Computed properties of In2Al2AsBi3 (P3m1)

In2Al2AsBi3 was built from In2Al2AsSb3 (P3m1; itself made from AlSb by substitution) by replacing Sb by Bi.

The geometry is from r2SCAN (our DFT code, 500 eV cutoff) under symmetry constraints. Values from PBEsol (our DFT code) follow a separate relaxation.

Computing times, on virtual CPUs of a shared AMD EPYC server
Method | k-points | One run
r2SCAN (our DFT code) | 7×7×2 | 71 s on 1 CPU
PBEsol (our DFT code) | 7×7×2 | 41 s on 1 CPU
TASK (VASP) | 7×7×2 | not given
LAK (VASP) | 7×7×2 | not given
B1WC (VASP) | 4×4×1 | not given
HSE06 (VASP) | 8×8×2 | not given
One run is the wall time to compute the 8-atom cell from scratch, at fixed geometry with those k-points, plus any analysis of its bands, orbitals and charges, which differs between methods. HSE06 (VASP) takes its exact exchange from every second k-point along each axis.

For the thermal conductivity, force constants were fitted to randomly displaced supercells, with k-meshes of their own, for the phonons' Boltzmann equation with three-phonon, four-phonon and isotope scattering. The crystal is perfect, ordered and at its 0 K volume, and conduction and scattering by electrons are left out. With r2SCAN or PBEsol, half of about 90 measured crystals came within a fifth and nine in ten within a factor of 2, not counting the softest and most anharmonic, for which no value is given. Where a gap was too narrow for Born charges, long-range dipole forces are left out, which in tests changed a value by up to about 10%. A random alloy can conduct several times less than an ordered one, and tens of times less if its masses differ widely. A learned potential lacks long-range dipole forces, and is typically 10 to 25% from DFT. A review of the runs doubts the band gap from B1WC (VASP), as the run may have ended in a false, metastable or unconverged electronic or spin state. A review of the runs doubts the band gap from B1WC (VASP), as the k-mesh, or the interpolation on it, may be too coarse. A review of the runs doubts the band gap from B1WC (VASP), as the step to a band edge, which was taken from another method's bands, may not hold here.

Property | Method and value
Formation energy (eV/atom) | r2SCAN gives −0.102, PBEsol gives 0.034
Volume per atom (Å³) | r2SCAN gives 32.73, PBEsol gives 32.37
Mean lattice thermal conductivity at 300 K (W/(m K)) | r2SCAN gives 5.5, PBEsol gives 2.5
Bulk modulus (GPa) | PBEsol gives 43

It has no band gap in r2SCAN. It has none in HSE06 either. The hybrid B1WC in the program VASP disagrees on the band gap, giving 0.31 eV.

At 0 K, r2SCAN finds no imaginary vibration at the zone centre, though the machine-learned potential PET-OMAD-S finds a vibration that is very soft or unstable.

{"space_group": "P3m1 (No. 156)", "abc_angstrom": [4.51, 4.51, 14.864], "angles": [90, 90, 120], "sites": [["Al", "1b", 0.3333, 0.6667, 0.0152], ["Al", "1b", 0.3333, 0.6667, 0.4941], ["As", "1b", 0.3333, 0.6667, 0.1819], ["In", "1c", 0.6667, 0.3333, 0.2361], ["In", "1c", 0.6667, 0.3333, 0.7575], ["Bi", "1c", 0.6667, 0.3333, 0.4332], ["Bi", "1c", 0.6667, 0.3333, 0.9527], ["Bi", "1b", 0.3333, 0.6667, 0.6795]]}